Relaxed structures: Mo3VS6Se2

In Mo3VS6Se2, one Se atom in 4 was replaced by As or Te. All runs used one cell of 24 atoms, in which the atoms and the lattice relaxed.

Mo3VS6Se2 (Imm2), relaxed in r2SCAN+D3(BJ):
{"group": "Imm2", "cell": {"a": 3.204, "b": 24.636, "c": 5.551}, "sites": [["Mo", "2a", 0, 0, 0.6662], ["Mo", "4d", 0, 0.2501, 0.3319], ["S", "4d", 0, 0.0601, 0.3276], ["S", "4d", 0, 0.3114, 0.6652], ["S", "4d", 0, 0.4393, 0.3414], ["Se", "4d", 0, 0.1806, 0.6651], ["V", "2b", 0, 0.5, 0.6714]]}

Mo3VS6Se2 (Imm2), relaxed in rVV10:
{"group": "Imm2", "cell": {"a": 3.253, "b": 24.857, "c": 5.635}, "sites": [["Mo", "2b", 0, 0.5, 0.6672], ["Mo", "4d", 0, 0.2499, 0.3312], ["S", "4d", 0, 0.0611, 0.3421], ["S", "4d", 0, 0.1883, 0.6643], ["S", "4d", 0, 0.4396, 0.3286], ["Se", "4d", 0, 0.3202, 0.6644], ["V", "2a", 0, 0, 0.6717]]}

Mo3VS6Se2 (Imm2), relaxed in r2SCAN+D3(BJ)-ATM:
{"group": "Imm2", "cell": {"a": 3.209, "b": 24.889, "c": 5.56}, "sites": [["Mo", "2a", 0, 0, 0.6664], ["Mo", "4d", 0, 0.2501, 0.3318], ["S", "4d", 0, 0.0595, 0.3279], ["S", "4d", 0, 0.3108, 0.6651], ["S", "4d", 0, 0.4398, 0.3414], ["Se", "4d", 0, 0.1812, 0.665], ["V", "2b", 0, 0.5, 0.6714]]}

Mo3VS6Se2 (Imm2), relaxed in HSE06+D3(BJ):
{"group": "Imm2", "cell": {"a": 3.141, "b": 23.774, "c": 5.44}, "sites": [["Mo", "2b", 0, 0.5, 0.6648], ["Mo", "4d", 0, 0.25, 0.3322], ["S", "4d", 0, 0.0627, 0.3423], ["S", "4d", 0, 0.1861, 0.6655], ["S", "4d", 0, 0.4378, 0.326], ["Se", "4d", 0, 0.3217, 0.6655], ["V", "2a", 0, 0, 0.6722]]}

As substituting for Se in Mo3VS6Se2 (Imm2), 1 in 4, relaxed in r2SCAN+D3(BJ):
24
Lattice="-6.4105 0.0004 -0.0001 -3.2052 0.0014 5.562 -1.6035 12.1689 -2.7783" pbc="T T T"
S -6.411 10.706 -1.818
S -3.206 10.711 -1.822
As -4.809 4.337 -0.905
Se -1.603 4.368 -0.912
S -4.808 7.579 -0.917
S -1.603 7.576 -0.908
S -4.808 1.497 0.944
Mo -8.014 6.068 0.942
Mo -4.809 6.072 0.935
S -8.011 10.691 0.88
S -4.811 10.69 0.879
S -1.602 1.493 0.956
V -6.409 0.018 1.826
V -3.207 0.018 1.827
S -6.409 4.564 1.867
S -3.208 4.564 1.867
Se -6.418 7.784 1.862
Se -3.199 7.784 1.862
S -6.42 1.511 3.665
S -3.195 1.51 3.665
Mo -9.607 6.071 3.717
Mo -6.421 6.071 3.717
Mo -8.013 0.007 4.635
Mo -4.808 0.021 4.633

As substituting for Se in Mo3VS6Se2 (Imm2), 1 in 4, relaxed in rVV10:
24
Lattice="-6.4998 0.0003 -0.0001 -3.2498 0.0028 5.6426 -1.6256 12.3294 -2.8156" pbc="T T T"
S -3.25 10.842 -1.852
S -6.5 10.839 -1.849
As -4.876 4.366 -0.908
Se -1.626 4.418 -0.917
S -4.875 7.692 -0.924
S -1.626 7.683 -0.917
S -8.122 10.824 0.891
S -4.878 10.823 0.89
S -4.874 1.512 0.953
S -1.624 1.511 0.963
Mo -8.125 6.155 0.963
Mo -4.875 6.16 0.95
V -6.499 0.013 1.849
V -3.249 0.013 1.849
S -6.499 4.63 1.901
S -3.252 4.629 1.901
Se -6.506 7.909 1.898
Se -3.245 7.91 1.898
S -6.507 1.529 3.711
S -3.241 1.529 3.712
Mo -9.735 6.161 3.779
Mo -6.516 6.161 3.779
Mo -8.124 0.004 4.695
Mo -4.874 0.016 4.695

As substituting for Se in Mo3VS6Se2 (Imm2), 1 in 4, relaxed in r2SCAN+D3(BJ)-ATM:
24
Lattice="-6.4195 0.0002 0 -3.2097 0.0012 5.57 -1.6053 12.2926 -2.7826" pbc="T T T"
S -6.42 10.831 -1.823
S -3.21 10.836 -1.826
As -4.815 4.396 -0.908
Se -1.605 4.425 -0.912
S -4.815 7.639 -0.918
S -1.605 7.634 -0.908
S -4.814 1.498 0.946
Mo -8.025 6.127 0.944
Mo -4.815 6.132 0.936
S -8.022 10.815 0.882
S -4.817 10.814 0.881
S -1.605 1.495 0.956
V -6.417 0.019 1.829
V -3.211 0.019 1.829
S -6.418 4.624 1.869
S -3.212 4.624 1.869
Se -6.427 7.845 1.866
Se -3.203 7.845 1.865
S -6.428 1.513 3.67
S -3.201 1.513 3.67
Mo -9.62 6.131 3.723
Mo -6.43 6.131 3.724
Mo -8.024 0.01 4.641
Mo -4.814 0.022 4.639

As substituting for Se in Mo3VS6Se2 (Imm2), 1 in 4, relaxed in HSE06+D3(BJ):
24
Lattice="-6.2738 -0.0003 0.0004 -3.1373 0.0053 5.4463 -1.5678 11.7315 -2.711" pbc="T T T"
S -6.272 10.226 -1.759
S -3.135 10.297 -1.766
As -4.706 4.124 -0.882
Se -1.569 4.156 -0.888
S -4.707 7.364 -0.895
S -1.57 7.365 -0.887
S -4.704 1.538 0.927
S -1.567 1.469 0.944
Mo -7.841 5.852 0.926
Mo -4.709 5.855 0.923
S -7.849 10.259 0.868
S -4.695 10.259 0.866
V -6.215 0.018 1.777
V -3.192 0.019 1.778
S -6.272 4.341 1.833
S -3.141 4.344 1.832
Se -6.283 7.566 1.828
Se -3.132 7.56 1.827
S -6.299 1.506 3.588
S -3.109 1.507 3.587
Mo -9.406 5.858 3.643
Mo -6.282 5.858 3.641
Mo -4.704 0.024 4.517
Mo -7.841 0.003 4.579

Te substituting for Se in Mo3VS6Se2 (Imm2), 1 in 4, relaxed in r2SCAN+D3(BJ):
24
Lattice="-6.4343 0.0002 0 -3.2172 0.0033 5.5706 -1.6088 12.4461 -2.7783" pbc="T T T"
S -6.434 10.941 -1.822
S -3.218 10.937 -1.821
V -8.047 12.415 -0.951
V -4.822 12.415 -0.951
Te -4.826 4.337 -0.91
Se -1.609 4.562 -0.912
S -4.826 7.758 -0.916
S -1.609 7.788 -0.909
Mo -8.043 6.276 0.943
S -8.043 10.926 0.889
S -4.826 10.925 0.889
S -4.826 1.442 0.959
S -1.609 1.452 0.956
Mo -4.826 6.281 0.958
S -6.435 4.767 1.873
S -3.217 4.767 1.873
Se -6.44 7.988 1.868
Se -3.212 7.988 1.868
Mo -9.652 12.419 1.861
Mo -6.434 12.418 1.866
S -6.431 1.463 3.664
S -3.221 1.463 3.664
Mo -9.665 6.279 3.72
Mo -6.421 6.279 3.72

Te substituting for Se in Mo3VS6Se2 (Imm2), 1 in 4, relaxed in rVV10:
24
Lattice="-6.5324 0.0001 0 -3.2662 0.004 5.6538 -1.6332 12.5613 -2.8181" pbc="T T T"
S -6.532 11.032 -1.854
S -3.266 11.03 -1.853
V -8.169 12.528 -0.968
V -4.896 12.528 -0.968
Te -4.899 4.358 -0.916
Se -1.633 4.586 -0.918
S -4.899 7.839 -0.922
S -1.633 7.867 -0.916
S -8.165 11.017 0.898
S -4.9 11.016 0.898
S -4.899 1.46 0.966
S -1.633 1.472 0.963
Mo -8.166 6.335 0.964
Mo -4.899 6.341 0.979
S -6.533 4.808 1.909
S -3.266 4.807 1.909
Se -6.538 8.083 1.903
Se -3.261 8.083 1.903
Mo -9.799 12.532 1.883
Mo -6.532 12.532 1.888
S -6.528 1.483 3.712
S -3.27 1.483 3.712
Mo -9.812 6.341 3.783
Mo -6.52 6.341 3.783

Te substituting for Se in Mo3VS6Se2 (Imm2), 1 in 4, relaxed in r2SCAN+D3(BJ)-ATM:
24
Lattice="-6.4433 0.0002 0 -3.2217 0.0031 5.5786 -1.6111 12.5802 -2.7826" pbc="T T T"
S -6.443 11.072 -1.826
S -3.222 11.07 -1.825
V -8.057 12.547 -0.953
V -4.83 12.546 -0.953
Te -4.833 4.402 -0.91
Se -1.611 4.63 -0.912
S -4.833 7.827 -0.916
S -1.611 7.856 -0.911
Mo -8.055 6.346 0.944
S -8.054 11.057 0.89
S -4.833 11.056 0.89
S -4.832 1.441 0.959
S -1.611 1.449 0.956
Mo -4.833 6.35 0.96
S -6.445 4.837 1.876
S -3.221 4.837 1.876
Se -6.449 8.058 1.871
Se -3.217 8.058 1.872
Mo -6.444 12.549 1.867
Mo -9.665 12.551 1.863
S -6.44 1.462 3.669
S -3.225 1.462 3.669
Mo -9.678 6.348 3.726
Mo -6.431 6.348 3.726

Te substituting for Se in Mo3VS6Se2 (Imm2), 1 in 4, relaxed in HSE06+D3(BJ):
24
Lattice="-6.2963 0.0019 0 -3.1482 0.006 5.452 -1.5777 12.0301 -2.7147" pbc="T T T"
S -3.153 10.487 -1.768
S -6.301 10.551 -1.771
Te -4.724 4.139 -0.888
Se -1.576 4.353 -0.893
S -4.723 7.561 -0.894
S -1.575 7.582 -0.888
V -7.932 12.005 -0.937
V -4.669 12.004 -0.937
S -4.722 1.427 0.947
S -1.574 1.498 0.945
Mo -7.872 6.063 0.924
Mo -4.723 6.07 0.938
S -7.861 10.521 0.871
S -4.741 10.518 0.87
S -6.298 4.547 1.836
S -3.15 4.545 1.837
Se -6.303 7.77 1.828
Se -3.144 7.772 1.829
Mo -9.449 12.011 1.804
Mo -6.3 12.008 1.869
S -6.278 1.467 3.58
S -3.167 1.466 3.579
Mo -9.457 6.073 3.643
Mo -6.286 6.071 3.644
